Monoclinic ZnRuPt3 from first principles

ZnRuPt3 was modelled from Ir2Pt3 (R-3m) by replacing Ir by Zn, then making a 2 + 2 superlattice of Zn and Ru (11-20) planes ({110} on the underlying cubic axes).

Structure relaxed by r2SCAN in the program VASP. Relaxed separately: the machine-learned potential SevenNet-0.

Computing times, on virtual CPUs of a shared Intel Xeon server
Method | k-points | One run
r2SCAN (VASP) | 6×5×3 | 3.2 min on 16 CPUs
SevenNet-0 | n/a | under 1 s on 1 CPU
One run is the wall time to compute the 20-atom cell from scratch, at fixed geometry with those k-points, plus any analysis of its bands, orbitals and charges, which differs between methods.

The density of states is a broadened average over interpolated bands, and can be 20% or more from the value at the Fermi level itself.

Property | r2SCAN | SevenNet-0
Formation energy (eV/atom) | −0.078 | −0.068
Volume per atom (Å³) | 14.74 | 15.14
Bulk modulus (GPa) | n/a | 201
Density of states within 0.4 eV of E_F (states/eV per atom) | 0.95 | n/a

It has no band gap in r2SCAN, and the states at the Fermi level are mainly Pt d and Ru d.

At 0 K, SevenNet-0 finds no imaginary vibration in a supercell of 80 atoms.

Monoclinic, P2/c (No. 13), with a = 11.317 Å, b = 5.521 Å, c = 4.755 Å, β = 97.1°
Ru 4g (0.4069, 0.398, 0.047)
Zn 4g (0.4014, 0.116, 0.541)
Pt 2e (0, 0.374, 1/4), 2e (0, 0.126, 3/4), 4g (0.2101, 0.625, 0.155), 4g (0.2120, 0.125, 0.154)